Relaxed structures from a DFT study of S on O's site in BaTiO3 (P4mm)

They can include metastable forms and reference structures, such as a clean host or a free molecule. Learned potentials proposed many of the starting structures, and made any amorphous part.

A periodic cell (Ba26O77STi26, charge +1, atomic moments summing to 0.7 μB), relaxed in r2SCAN:
130
Lattice="11.9159 3.972 0 0 11.9159 -4.1134 3.972 0 12.3402" pbc="T T T"
Ti 9.889 9.939 -2.163
Ti 1.941 9.919 -2.141
Ti 5.937 9.925 -2.132
Ti 9.856 13.886 -2.129
O 1.962 7.944 -2
O 5.941 7.937 -1.997
O 3.952 9.929 -1.999
O 7.929 9.922 -1.997
O 11.895 9.926 -2.003
O 5.946 11.9 -1.994
O 9.909 11.906 -1.997
O 7.941 13.899 -1.989
O 11.903 13.901 -1.996
O 1.963 11.942 -1.948
S 1.978 1.986 0.047
Ba 4.044 4.046 -0.026
Ba 7.908 3.957 -0.021
Ba 3.946 7.94 -0.024
Ba 7.919 7.934 -0.023
Ba 11.799 8.013 -0.026
Ba 3.97 11.885 0.015
Ba 7.916 11.913 -0.02
Ba 11.883 11.912 -0.022
O 5.899 1.986 0.135
O 1.964 5.924 0.12
O 5.957 5.97 0.128
O 9.946 5.952 0.126
O 1.962 9.926 0.122
O 5.941 9.91 0.115
O 9.892 9.933 0.124
O 9.906 13.887 0.124
Ti 5.873 1.987 1.995
Ti 9.886 5.949 1.981
Ti 1.952 5.952 1.961
Ti 5.934 5.962 1.979
Ti 1.95 9.908 1.964
Ti 5.933 9.915 1.96
Ti 9.886 9.928 1.971
Ti 9.889 13.887 1.976
O 5.952 3.988 2.119
O 9.912 3.972 2.118
O 3.956 5.949 2.107
O 7.942 5.962 2.117
O 1.961 7.928 2.106
O 5.941 7.94 2.121
O 9.913 7.944 2.115
O 3.951 9.913 2.107
O 7.922 9.921 2.116
O 11.897 9.92 2.108
O 5.934 11.9 2.097
O 9.907 11.905 2.119
O 11.899 13.888 2.108
O 3.99 1.987 2.228
O 1.964 3.947 2.159
O 11.895 5.957 2.245
Ti 1.893 1.977 2.375
Ba 11.846 3.927 4.147
Ba 3.973 3.994 4.13
Ba 7.915 3.963 4.096
Ba 3.943 7.94 4.087
Ba 7.915 7.946 4.099
Ba 11.852 7.976 4.144
Ba 3.933 11.87 4.071
Ba 7.93 11.894 4.076
Ba 11.886 11.91 4.089
O 5.95 1.983 4.23
O 5.941 5.972 4.234
O 9.888 5.958 4.247
O 5.934 9.926 4.235
O 9.902 9.93 4.233
O 13.877 9.922 4.234
O 9.932 13.894 4.203
O 13.873 13.89 4.222
O 1.959 1.984 4.253
Ti 9.862 13.899 6.049
Ti 5.936 1.977 6.077
Ti 5.934 5.962 6.077
Ti 9.888 5.958 6.081
Ti 5.92 9.917 6.075
Ti 9.898 9.931 6.077
Ti 13.868 9.94 6.075
Ti 13.841 13.884 6.063
O 3.932 1.981 6.216
O 7.928 1.978 6.219
O 5.935 3.984 6.212
O 9.904 3.969 6.229
O 13.873 3.971 6.23
O 3.95 5.969 6.224
O 7.918 5.967 6.236
O 11.896 5.957 6.226
Ti 13.866 5.951 6.217
O 9.905 7.948 6.229
O 13.874 7.937 6.232
O 5.934 7.956 6.235
O 3.949 9.929 6.223
O 7.921 9.933 6.23
O 11.893 9.932 6.225
O 5.934 11.939 6.173
O 9.914 11.912 6.223
O 13.876 11.913 6.221
O 11.906 13.899 6.221
O 5.932 1.983 8.192
Ba 3.937 4.006 8.184
Ba 7.931 3.985 8.186
Ba 11.872 3.952 8.211
Ba 3.938 7.947 8.206
Ba 7.917 7.945 8.213
Ba 11.874 7.959 8.212
Ba 8.011 11.837 8.216
Ba 11.877 11.931 8.208
Ba 15.765 15.801 8.209
O 5.934 5.964 8.347
O 9.911 5.963 8.338
O 13.854 5.953 8.279
O 13.871 9.936 8.339
O 9.918 9.917 8.354
O 5.933 9.958 8.356
O 13.863 13.888 8.354
Ti 5.901 1.979 10.015
O 3.936 1.984 10.193
O 7.95 1.986 10.211
Ti 5.93 5.96 10.185
Ti 9.911 5.966 10.175
Ti 13.873 5.951 10.165
O 5.937 3.955 10.281
O 9.92 3.978 10.33
O 13.875 3.98 10.319
O 7.927 5.958 10.336
O 11.911 5.957 10.325
O 13.878 7.932 10.319

A periodic cell (Ba26O77STi26, charge +3, atomic moments summing to 0.8 μB), relaxed in r2SCAN:
130
Lattice="11.9159 3.972 0 0 11.9159 -4.1134 3.972 0 12.3402" pbc="T T T"
Ti 9.885 9.943 -2.198
Ti 1.996 9.925 -2.135
Ti 5.949 9.934 -2.144
Ti 9.955 13.863 -2.131
O 5.953 7.94 -2.002
O 1.986 7.958 -2
O 3.978 9.934 -1.99
O 7.944 9.939 -2.01
O 11.896 9.973 -2.041
O 5.981 11.912 -1.987
O 9.915 11.94 -2.002
O 7.962 13.94 -1.979
O 11.911 13.916 -1.996
O 2.046 11.946 -1.878
Ba 7.911 3.954 -0.057
Ba 7.903 7.956 -0.052
Ba 11.752 8.126 -0.118
Ba 4.029 4.038 -0.022
O 9.892 5.956 0.033
Ba 3.953 7.937 -0.024
Ba 7.943 11.903 -0.009
Ba 11.909 11.915 -0.023
O 1.975 5.917 0.139
O 5.948 5.961 0.125
O 1.978 9.915 0.141
O 5.966 9.907 0.14
O 9.891 9.947 0.138
Ba 4.041 11.835 0.09
O 9.927 13.899 0.11
S 1.779 1.991 0.21
O 5.94 1.984 0.156
O 12.491 5.956 1.282
Ti 9.729 5.956 1.911
Ti 6.056 1.989 1.997
Ti 1.924 5.939 1.979
Ti 5.855 5.954 1.971
Ti 1.968 9.89 1.98
Ti 5.949 9.896 1.988
Ti 9.886 9.958 1.983
Ti 9.91 13.92 1.953
O 5.973 3.985 2.128
O 10.028 4.053 2.1
O 3.99 5.953 2.118
O 7.949 5.959 2.084
O 1.979 7.918 2.115
O 5.967 7.933 2.13
O 10.031 7.858 2.097
O 3.97 9.908 2.126
O 7.967 9.881 2.131
O 11.936 9.896 2.117
O 5.97 11.893 2.12
O 9.928 11.884 2.119
O 7.952 13.89 2.111
O 11.899 13.888 2.11
O 2.052 3.927 2.214
O 4.076 1.977 2.285
Ti 2.287 1.963 2.484
Ba 7.954 3.98 4.109
Ba 3.963 7.931 4.102
Ba 7.945 7.936 4.105
Ba 11.907 7.975 4.146
Ba 3.949 11.87 4.093
Ba 7.943 11.897 4.093
Ba 11.887 11.902 4.089
O 5.993 1.984 4.25
Ba 11.911 3.925 4.155
Ba 4.034 4.029 4.202
O 5.973 5.969 4.237
O 9.997 5.956 4.18
O 5.963 9.921 4.232
O 9.922 9.915 4.22
O 13.897 9.923 4.237
O 13.867 13.875 4.202
O 1.931 1.984 4.264
O 9.875 13.893 4.258
Ti 9.948 5.969 6.046
Ti 13.861 13.848 6.027
Ti 5.977 1.977 6.081
Ti 5.972 5.964 6.085
Ti 5.955 9.909 6.066
Ti 9.921 9.923 6.066
Ti 13.887 9.916 6.075
Ti 9.911 13.898 6.085
O 3.946 1.979 6.22
O 5.968 3.98 6.227
O 9.928 3.957 6.209
O 13.889 3.973 6.241
O 3.975 5.971 6.227
O 7.963 5.961 6.2
O 11.899 5.955 6.233
O 9.925 7.941 6.208
O 13.89 7.947 6.238
O 5.968 7.957 6.235
O 3.943 9.893 6.187
O 7.933 9.933 6.225
O 11.898 9.926 6.207
O 5.912 11.932 6.198
O 9.897 11.915 6.23
O 13.871 11.917 6.213
O 11.876 13.889 6.212
Ti 13.906 5.932 6.304
Ba 15.733 15.7 8.113
O 5.95 1.983 8.231
Ba 3.95 4.004 8.195
Ba 7.954 3.994 8.19
Ba 11.877 3.954 8.217
Ba 3.97 7.934 8.192
Ba 7.945 7.945 8.2
Ba 11.887 7.951 8.208
Ba 8.009 11.85 8.22
Ba 11.899 11.912 8.187
O 5.965 5.97 8.333
O 9.916 5.958 8.341
O 13.87 5.952 8.267
O 13.876 9.955 8.317
O 9.923 9.924 8.351
O 5.951 9.966 8.37
O 13.86 13.879 8.366
Ti 5.907 1.99 10.025
O 3.916 1.986 10.248
Ti 13.874 5.942 10.231
Ti 5.951 5.966 10.168
Ti 9.915 5.974 10.171
O 5.914 3.969 10.29
O 9.902 3.959 10.344
O 13.861 3.964 10.293
O 7.928 5.957 10.337
O 11.906 5.953 10.309
O 13.867 7.956 10.287
O 7.829 1.986 10.419

A periodic cell (Ba12O35STi12, charge +3, net moment 1 μB), relaxed in HSE06:
60
Lattice="-3.972 -7.944 -4.1134 3.972 -7.944 4.1134 -7.944 3.972 4.1134" pbc="T T T"
O -3.339 -5.949 -2.866
Ti -6.202 -5.958 -2.214
O -2.01 -11.835 -2.04
O -3.953 -9.876 -2.024
O -5.886 -7.857 -2.013
O -7.971 -5.935 -2.031
O -1.907 -7.886 -1.89
O -1.911 -4.018 -1.877
Ti -1.654 -5.979 -1.614
Ba -0.204 -11.748 -0.143
O -5.963 -9.917 0.013
Ba -3.98 -7.972 0.025
Ba -7.852 -4.031 -0.005
Ba -3.982 -3.949 0.039
O -2.038 -13.884 0.103
Ba 0.067 -8.041 0.074
O -5.895 -5.966 0.107
O -2.023 -5.967 0.149
O -9.937 -5.867 0.098
Ba 0.074 -3.907 0.077
O -2.05 -9.912 0.224
O -5.972 -1.991 0.178
O -2.011 -2.002 0.166
Ti -6.05 -9.945 1.784
Ti -5.956 -5.98 1.915
Ti -9.962 -5.899 1.893
Ti -2.062 -9.924 2.009
Ti -5.868 -1.987 1.977
Ti -1.985 -1.986 1.973
O -1.918 -11.993 2.143
O 0.012 -9.981 2.132
O -5.967 -7.975 2.076
O 1.954 -7.954 2.088
O -3.955 -5.979 2.129
O -0.043 -5.952 2.104
O -7.92 -5.928 2.06
Ti -1.983 -5.944 2.136
O -5.919 -3.976 2.118
O -1.984 -3.967 2.122
O -3.956 -1.959 2.119
O -5.94 0.04 2.107
O -4.024 -9.957 2.191
O -1.986 -7.965 2.161
O -7.836 -1.988 2.298
Ba 3.779 -8.09 3.978
Ba -0.02 -7.968 4.063
Ba -3.918 -7.89 4.096
Ba -4.037 -4.001 4.076
Ba -0.011 -3.947 4.054
Ba -4.009 0.026 4.079
O -2.001 -5.949 4.172
S -6.135 -9.929 4.312
O -5.98 -6.047 4.278
O -5.959 -1.977 4.273
Ti -2.101 -5.952 6.048
Ti -6.053 -6.069 6.065
Ti -5.971 -2.018 6.059
O -3.944 -5.977 6.189
O -2.021 -3.958 6.165
O -3.994 -1.979 6.155

A periodic cell (Ba12O35STi12, charge +2), relaxed in HSE06:
60
Lattice="-3.972 -7.944 -4.1134 3.972 -7.944 4.1134 -7.944 3.972 4.1134" pbc="T T T"
O -3.387 -5.955 -2.768
Ti -6.189 -5.956 -2.204
O -1.993 -11.872 -2.017
O -3.953 -9.888 -2.01
O -5.896 -7.864 -2.002
O -7.964 -5.944 -2.03
O -1.885 -7.955 -1.823
O -1.901 -3.962 -1.811
Ti -1.699 -5.982 -1.659
Ba -0.144 -11.784 -0.11
O -5.965 -9.92 0.017
Ba -3.973 -7.975 0.006
Ba -7.893 -4.017 -0.002
Ba -3.979 -3.943 0.029
O -2.036 -13.884 0.11
O -2.039 -5.969 0.14
O -9.933 -5.869 0.127
O -5.888 -5.947 0.07
O -2.04 -9.933 0.22
O -5.98 -1.987 0.161
O -2.006 -1.981 0.171
Ti -6.041 -9.938 1.795
Ti -5.961 -6.001 1.884
Ti -9.946 -5.894 1.927
Ti 1.913 -10.032 1.982
Ti -2.049 -9.931 2.003
O -5.96 -7.938 1.99
Ti -5.887 -1.984 1.965
Ti -1.992 -1.989 1.971
O -1.935 -11.974 2.14
O 0.001 -9.969 2.143
O -1.996 -7.962 2.146
O 1.968 -7.938 2.109
O -3.956 -5.97 2.116
Ti -1.988 -5.955 2.118
O -0.044 -5.957 2.101
O -7.903 -5.945 2.058
O -5.929 -3.963 2.108
O -1.989 -3.967 2.117
O -3.959 -1.958 2.114
O -5.947 0.026 2.102
O -4.04 -9.955 2.181
O -7.854 -1.987 2.274
Ba 3.823 -8.055 4.013
Ba -0.01 -3.951 4.047
Ba -0.016 -7.966 4.064
Ba -3.956 -7.9 4.096
Ba -4.048 -3.995 4.066
Ba -4.022 0.023 4.074
O -2.001 -5.966 4.159
Ba -7.865 -4.059 4.182
Ba -7.87 0.058 4.186
S -6.134 -9.925 4.312
O -5.973 -6.044 4.302
O -5.96 -1.977 4.267
Ti -2.099 -5.924 6.028
O -2.012 -3.996 6.093
Ti -5.968 -2.006 6.058
O -3.981 -1.981 6.141
O -3.939 -5.967 6.195

A periodic cell (Ba12O35STi12, charge +1, net moment 1 μB), relaxed in HSE06:
60
Lattice="-3.972 -7.944 -4.1134 3.972 -7.944 4.1134 -7.944 3.972 4.1134" pbc="T T T"
Ti -6.001 -5.978 -2.175
O -3.891 -9.912 -2.024
O -5.925 -7.931 -2.016
O -1.963 -7.859 -1.992
O -7.874 -5.945 -2.019
O -1.962 -3.98 -1.914
O -3.944 -5.93 -1.836
Ti -2.119 -5.927 -1.712
Ba -0.11 -11.855 -0.031
Ba -4.02 -7.972 0.013
Ba -0.004 -7.965 0.006
Ba -7.856 -4.058 -0.042
Ba -4.048 -3.918 0.042
Ba 0.009 -3.935 0.014
O -1.918 -13.9 0.142
O -1.956 -9.897 0.118
O -1.961 -5.96 0.14
O -9.901 -5.913 0.117
O -1.98 -1.995 0.132
O -5.947 -5.985 0.185
O -5.99 -1.981 0.159
Ti -6.073 -9.975 1.782
Ti -2.088 -9.936 1.938
Ti -9.999 -5.961 1.934
Ti 1.893 -9.967 1.96
O -3.903 -9.936 2.003
Ti -6.039 -5.978 1.984
Ti -6.072 -1.986 1.985
Ti -2.08 -1.989 1.968
O -1.948 -11.901 2.114
O 0.069 -9.935 2.115
O -5.936 -7.998 2.111
O -9.896 -7.91 2.089
O -1.947 -7.927 2.132
O 2.013 -7.943 2.096
O -7.889 -5.952 2.122
O -3.894 -5.97 2.136
Ti -2.042 -5.953 2.088
O 0.062 -5.952 2.114
O -5.935 -3.988 2.127
O -1.955 -3.993 2.109
O -3.915 -1.984 2.105
O -5.912 0.04 2.102
O -7.864 -1.956 2.227
Ba -0.013 -7.957 4.078
Ba 3.867 -8.028 4.074
Ba -3.9 -7.886 4.106
Ba -4.031 -3.993 4.068
Ba 0.014 -3.982 4.055
O -1.967 -1.988 4.091
Ba -4.014 0.018 4.053
S -5.932 -9.947 4.168
O -1.953 -5.957 4.188
O -5.957 -1.981 4.228
O -5.946 -6.006 4.257
Ti -6.011 -2.013 6.025
Ti -2.036 -5.956 6.059
O -1.954 -3.965 6.129
O -3.95 -2 6.081
O -3.884 -5.957 6.203

A periodic cell (Ba12O35STi12), relaxed in HSE06:
60
Lattice="-3.972 -7.944 -4.1134 3.972 -7.944 4.1134 -7.944 3.972 4.1134" pbc="T T T"
Ti -6.017 -5.975 -2.159
O -1.95 -11.889 -2.012
O -3.901 -9.919 -2.015
O -5.926 -7.929 -2.008
O -7.879 -5.949 -2.022
O -1.963 -7.927 -1.853
O -1.963 -3.932 -1.876
O -3.925 -5.958 -1.846
Ti -2.103 -6.029 -1.788
Ba -0.085 -11.865 -0.037
Ba -4.021 -7.982 0.013
Ba -7.896 -4.036 -0.036
Ba -4.031 -3.93 0.022
O -1.921 -13.896 0.149
O -1.953 -9.927 0.124
O -9.908 -5.896 0.145
O -5.95 -5.947 0.126
O -1.946 -5.948 0.142
O -5.99 -1.976 0.134
O -1.981 -1.98 0.137
Ti -6.08 -9.944 1.807
Ti -2.081 -9.944 1.948
Ti -6.038 -5.998 1.937
Ti 1.902 -10.022 1.98
O -3.896 -9.933 2
O -5.94 -7.931 1.99
Ti -10.008 -5.962 1.97
Ti -2.042 -5.955 2.037
Ti -6.077 -1.985 1.97
Ti -2.086 -1.989 1.973
O -1.943 -11.905 2.116
O 0.063 -9.922 2.121
O -1.946 -7.924 2.115
O 2.018 -7.903 2.104
O -3.901 -5.96 2.109
O -7.881 -5.944 2.108
O 0.056 -5.946 2.114
O -5.928 -3.965 2.113
O -1.957 -3.984 2.107
O -3.918 -1.979 2.104
O -5.923 0.023 2.097
O -7.875 -1.976 2.213
Ba -0.013 -7.957 4.078
Ba 3.882 -8.012 4.073
Ba -3.93 -7.892 4.081
Ba -7.926 -4.016 4.125
Ba -4.038 -3.991 4.058
Ba 0.003 -3.979 4.059
O -1.967 -1.991 4.096
Ba -7.938 0.032 4.109
Ba -4.031 0.022 4.051
S -5.935 -9.931 4.163
O -1.954 -5.966 4.184
O -5.963 -1.975 4.226
O -5.943 -6.009 4.259
Ti -2.046 -5.928 6.032
Ti -6.022 -2.02 6.032
O -1.957 -3.989 6.08
O -3.936 -1.982 6.07
O -3.89 -5.951 6.202

A periodic cell (Ba12O35STi12, charge +4), relaxed in HSE06:
60
Lattice="-3.972 -7.944 -4.1134 3.972 -7.944 4.1134 -7.944 3.972 4.1134" pbc="T T T"
Ti -6.213 -5.96 -2.267
O -2.012 -11.771 -2.067
O -3.993 -9.87 -2.044
O -5.872 -7.857 -2.035
O -1.919 -7.819 -1.96
O -1.91 -3.938 -1.918
Ti -1.676 -5.967 -1.684
Ba -0.333 -11.702 -0.03
O -5.95 -9.839 0.035
Ba -3.958 -7.92 -0.021
Ba -7.835 -4.042 -0.032
Ba -3.971 -3.917 -0.001
Ba 0.013 -7.987 0.082
O -9.915 -5.862 0.051
O -2.065 -5.931 0.1
Ba 0.06 -3.91 0.066
O -2.091 -9.856 0.218
O -5.952 -6.063 0.246
O -5.977 -1.971 0.164
O -2.011 -1.984 0.152
O 0.691 -13.81 1.082
Ti -6.028 -10.19 1.773
Ti -9.9 -5.935 1.866
Ti -2.12 -9.822 2.011
Ti -5.929 -5.729 2.029
Ti -5.853 -1.886 1.973
Ti -1.941 -1.926 1.95
O -4.024 -9.992 2.13
O 0.024 -9.953 2.113
O -2.02 -7.978 2.136
O 1.961 -7.91 2.07
O -7.962 -5.939 2.103
Ti -1.933 -5.878 2.137
O -0.087 -5.949 2.066
O -2.018 -3.986 2.125
O -5.937 -3.946 2.095
O -3.976 -1.947 2.115
O -5.92 0.029 2.109
O -1.895 -12.079 2.163
O -4.063 -6.037 2.164
O -7.839 -1.954 2.294
O -6.057 -8.676 3.16
Ba 3.833 -8.083 4.004
Ba -0.002 -7.968 4.031
Ba -4.027 -3.996 4.049
Ba 0.019 -3.938 3.998
O -1.972 -5.972 4.134
Ba -3.991 0.029 4.082
S -6.048 -9.884 4.183
Ba -3.847 -7.861 4.174
O -6.002 -5.99 4.209
O 1.915 -5.938 4.155
O -5.949 -1.969 4.252
Ti -6.071 -6.082 6.031
Ti -2.078 -5.983 6.047
O -1.985 -4.037 6.029
Ti -5.91 -2.083 6.037
O -3.978 -2.042 6.114
O -3.903 -5.958 6.159
O -0.032 -5.956 6.174

A periodic cell (Ba12O35STi12, charge +4), relaxed in DD-RSH-CAM:
60
Lattice="-3.972 -7.944 -4.1134 3.972 -7.944 4.1134 -7.944 3.972 4.1134" pbc="T T T"
Ti -6.232 -5.974 -2.292
O -2.005 -11.763 -2.055
O -4.005 -9.856 -2.033
O -5.889 -7.873 -2.037
O -1.903 -7.821 -1.937
O -1.912 -3.936 -1.919
Ti -1.662 -5.966 -1.679
Ba -0.323 -11.707 -0.025
O -5.955 -9.84 0.041
Ba -3.96 -7.916 -0.009
Ba -7.824 -4.053 -0.046
Ba -3.974 -3.902 0
Ba 0.025 -7.984 0.094
O -9.91 -5.851 0.099
O -2.063 -5.923 0.1
O -2.084 -9.862 0.232
O -5.983 -1.967 0.163
O -2.011 -1.979 0.168
O -5.962 -6.071 0.275
O 0.707 -13.826 1.092
Ti -6.013 -10.202 1.771
Ti -9.887 -5.912 1.884
Ti -2.107 -9.797 2.011
Ti -5.938 -5.71 2.037
Ti -5.851 -1.884 1.97
Ti -1.937 -1.885 1.957
O -4.025 -10.003 2.118
O 0.021 -9.955 2.11
O -2.03 -7.988 2.134
O 1.96 -7.9 2.063
O -7.946 -5.932 2.122
O -0.104 -5.947 2.065
Ti -1.933 -5.837 2.104
O -2.024 -3.999 2.127
O -5.942 -3.928 2.097
O -3.988 -1.937 2.11
O -5.929 0.035 2.096
O -1.888 -12.145 2.159
O -4.071 -6.022 2.167
O -7.84 -1.941 2.31
O -6.059 -8.723 3.177
Ba 3.839 -8.096 3.982
Ba -0.003 -7.977 4.005
Ba -4.027 -3.986 4.043
Ba 0.025 -3.924 3.973
O -1.981 -5.982 4.137
O 1.907 -5.952 4.145
Ba -4.006 0.032 4.091
S -6.05 -9.913 4.198
Ba -3.866 -7.864 4.155
O -6.004 -5.994 4.216
Ba -7.864 0.086 4.189
O -5.948 -1.959 4.258
Ti -6.054 -6.092 6.024
Ti -2.072 -5.992 5.987
O -1.991 -4.045 6.015
Ti -5.891 -2.078 6.038
O -3.978 -2.051 6.112
O -3.914 -5.962 6.15
O -0.049 -5.965 6.158

A periodic cell (Ba12O35STi12, charge +3, net moment 1 μB), relaxed in DD-RSH-CAM:
60
Lattice="-3.972 -7.944 -4.1134 3.972 -7.944 4.1134 -7.944 3.972 4.1134" pbc="T T T"
O -3.301 -5.95 -2.878
Ti -6.222 -5.958 -2.219
O -2.01 -11.829 -2.036
O -3.953 -9.867 -2.022
O -5.9 -7.847 -2.012
O -1.896 -7.883 -1.873
O -1.901 -4.021 -1.862
Ti -1.642 -5.979 -1.61
Ba -0.202 -11.754 -0.145
O -5.97 -9.913 0.003
Ba -3.976 -7.975 0.025
Ba -7.854 -4.039 -0.006
Ba -3.981 -3.945 0.039
O -2.04 -13.882 0.108
O -5.905 -5.966 0.112
O -9.942 -5.859 0.121
O -2.043 -9.917 0.242
O -2.009 -5.968 0.155
O -5.978 -1.995 0.186
O -2.008 -1.999 0.179
Ti -6.06 -9.947 1.769
Ti -5.958 -5.984 1.909
Ti -9.96 -5.895 1.903
Ti -2.066 -9.922 2.012
Ti -5.873 -1.986 1.976
Ti -1.992 -1.988 1.976
O -1.932 -11.999 2.143
O 0.015 -9.989 2.134
O -5.969 -7.976 2.058
O 1.956 -7.953 2.09
O -3.951 -5.979 2.118
O -0.044 -5.951 2.109
O -7.915 -5.931 2.065
Ti -1.981 -5.942 2.13
O -5.92 -3.98 2.112
O -1.984 -3.967 2.12
O -3.962 -1.96 2.114
O -5.944 0.042 2.098
O -4.029 -9.956 2.178
O -1.985 -7.967 2.16
O -7.829 -1.988 2.311
Ba 3.774 -8.089 3.977
Ba -0.012 -3.94 4.045
Ba -0.019 -7.976 4.054
Ba -3.916 -7.883 4.082
Ba -4.047 -4.001 4.068
Ba -4.022 0.027 4.081
O -2.006 -5.95 4.174
Ba -7.865 -4.073 4.194
Ba -7.862 0.071 4.195
S -6.112 -9.929 4.311
O -5.981 -6.056 4.298
O -5.958 -1.976 4.279
Ti -2.097 -5.948 6.038
Ti -6.047 -6.077 6.074
O -2.029 -3.955 6.144
Ti -5.976 -2.023 6.053
O -3.999 -1.978 6.15
O -3.939 -5.975 6.188
O -0.042 -5.934 6.187

A periodic cell (Ba12O35STi12, charge +2), relaxed in DD-RSH-CAM:
60
Lattice="-3.972 -7.944 -4.1134 3.972 -7.944 4.1134 -7.944 3.972 4.1134" pbc="T T T"
O -3.347 -5.957 -2.771
Ti -6.214 -5.956 -2.204
O -1.996 -11.866 -2.015
O -3.954 -9.883 -2.007
O -5.911 -7.854 -2.004
O -1.871 -7.951 -1.806
O -1.887 -3.965 -1.798
Ti -1.682 -5.988 -1.646
Ba -0.145 -11.796 -0.106
O -5.972 -9.918 0.012
Ba -3.973 -7.98 0.007
Ba -7.897 -4.024 -0.003
Ba -3.98 -3.942 0.028
O -2.046 -13.883 0.12
O -2.025 -5.968 0.142
O -5.898 -5.946 0.067
O -2.032 -9.937 0.237
O -9.935 -5.865 0.153
O -5.984 -1.99 0.167
O -2.001 -1.976 0.184
Ti -6.052 -9.942 1.786
Ti -5.964 -6.004 1.87
Ti -9.945 -5.89 1.937
Ti 1.916 -10.045 1.991
Ti -2.054 -9.931 2.007
O -5.961 -7.935 1.977
Ti -5.893 -1.982 1.961
Ti -1.996 -1.989 1.978
O -1.95 -11.98 2.14
O 0.005 -9.973 2.147
O -1.994 -7.964 2.143
O 1.967 -7.931 2.112
O -3.955 -5.97 2.105
Ti -1.99 -5.954 2.107
O -0.048 -5.954 2.1
O -7.894 -5.949 2.063
O -5.927 -3.963 2.1
O -1.988 -3.966 2.112
O -3.965 -1.961 2.107
O -5.949 0.027 2.093
O -4.009 2.002 2.074
O -4.043 -9.953 2.163
O -7.848 -1.988 2.286
Ba 3.826 -8.046 4.017
Ba -0.012 -3.945 4.04
Ba -0.021 -7.97 4.056
Ba -3.951 -7.89 4.082
Ba -4.053 -3.998 4.058
Ba -4.031 0.022 4.073
O -2.007 -5.965 4.153
Ba -7.852 -4.07 4.188
Ba -7.856 0.07 4.186
S -6.111 -9.926 4.312
O -5.975 -6.049 4.323
O -5.961 -1.977 4.279
Ti -2.099 -5.923 6.008
O -2.019 -3.995 6.075
Ti -5.97 -2.01 6.06
O -3.983 -1.98 6.135
O -3.933 -5.963 6.194

A periodic cell (Ba12O35STi12, charge +1, net moment 1 μB), relaxed in DD-RSH-CAM:
60
Lattice="-3.972 -7.944 -4.1134 3.972 -7.944 4.1134 -7.944 3.972 4.1134" pbc="T T T"
Ti -6.002 -5.977 -2.173
O -3.884 -9.911 -2.024
O -5.923 -7.928 -2.015
O -1.967 -7.853 -1.991
O -7.874 -5.944 -2.02
O -1.97 -3.972 -1.902
O -3.947 -5.924 -1.833
Ti -2.117 -5.919 -1.719
Ba -0.115 -11.85 -0.038
Ba -4.02 -7.969 0.009
Ba -0.007 -7.959 0
Ba -7.85 -4.058 -0.049
Ba -4.054 -3.913 0.045
Ba 0.001 -3.939 0.011
O -1.958 -9.899 0.118
O -1.968 -5.96 0.14
O -9.901 -5.909 0.132
O -1.914 -13.9 0.153
O -5.95 -5.987 0.198
O -5.997 -1.981 0.172
O -1.98 -1.99 0.151
Ti -6.072 -9.978 1.777
Ti -2.086 -9.932 1.925
Ti -9.994 -5.97 1.936
Ti 1.893 -9.967 1.966
O -3.899 -9.937 1.996
Ti -6.036 -5.977 1.984
Ti -6.071 -1.981 1.987
Ti -2.082 -1.991 1.979
O -1.949 -11.896 2.106
O 0.07 -9.934 2.113
O -5.939 -8.004 2.109
O -9.898 -7.915 2.086
O -1.946 -7.928 2.124
O 2.006 -7.942 2.095
O -3.89 -5.971 2.132
Ti -2.039 -5.952 2.079
O 0.07 -5.957 2.11
O -7.887 -5.95 2.124
O -5.942 -3.991 2.132
O -1.958 -3.996 2.11
O -3.912 -1.984 2.113
O -5.914 0.043 2.106
O -7.859 -1.951 2.227
Ba -0.016 -7.962 4.083
Ba 3.863 -8.031 4.067
Ba -3.89 -7.88 4.102
Ba -4.034 -4.003 4.064
Ba 0.012 -3.985 4.051
O -1.966 -1.989 4.093
Ba -4.009 0.021 4.053
S -5.935 -9.95 4.19
O -1.947 -5.958 4.186
O -5.953 -1.981 4.228
O -5.953 -6.014 4.271
Ti -2.033 -5.954 6.041
Ti -6.003 -2.018 6.014
O -1.958 -3.969 6.112
O -3.946 -2.005 6.072
O -3.878 -5.958 6.204

A periodic cell (Ba12O35STi12), relaxed in DD-RSH-CAM:
60
Lattice="-3.972 -7.944 -4.1134 3.972 -7.944 4.1134 -7.944 3.972 4.1134" pbc="T T T"
Ti -6.01 -5.977 -2.155
O -1.951 -11.895 -2.014
O -3.896 -9.919 -2.011
O -5.933 -7.928 -2.009
O -7.885 -5.947 -2.026
O -1.964 -3.931 -1.869
O -1.963 -7.928 -1.846
O -3.925 -5.959 -1.84
Ti -2.099 -6.024 -1.779
Ba -0.086 -11.866 -0.04
Ba -4.02 -7.977 0.011
Ba -7.898 -4.032 -0.042
Ba -4.031 -3.933 0.022
O -1.951 -9.929 0.131
O -5.957 -5.946 0.133
O -1.947 -5.949 0.142
O -5.994 -1.977 0.147
O -1.92 -13.897 0.168
O -9.906 -5.893 0.164
O -1.981 -1.979 0.153
Ti -6.081 -9.95 1.8
Ti -2.078 -9.944 1.944
Ti -6.032 -6.001 1.931
Ti 1.904 -10.025 1.982
O -3.891 -9.932 1.993
O -5.947 -7.931 1.983
Ti -10.005 -5.951 1.975
Ti -2.034 -5.953 2.03
Ti -6.077 -1.984 1.971
Ti -2.084 -1.988 1.981
O -1.949 -11.902 2.116
O 0.068 -9.926 2.124
O -1.948 -7.927 2.113
O 2.015 -7.896 2.106
O -3.9 -5.962 2.106
O -7.876 -5.945 2.108
O 0.052 -5.945 2.11
O -5.934 -3.964 2.111
O -1.961 -3.988 2.107
O -3.914 -1.981 2.104
O -5.926 0.026 2.093
O -7.874 -1.976 2.219
Ba -4.033 0.025 4.048
Ba -0.013 -7.96 4.071
Ba 3.881 -8.015 4.068
Ba -3.927 -7.889 4.073
Ba -7.923 -4.017 4.129
Ba -4.046 -3.999 4.053
Ba 0.008 -3.977 4.053
O -1.97 -1.99 4.098
Ba -7.938 0.038 4.11
S -5.942 -9.937 4.161
O -1.952 -5.966 4.178
O -5.965 -1.973 4.229
O -5.945 -6.015 4.275
Ti -2.039 -5.93 6.014
Ti -6.019 -2.014 6.022
O -1.964 -3.989 6.064
O -3.939 -1.984 6.058
O -3.883 -5.953 6.2
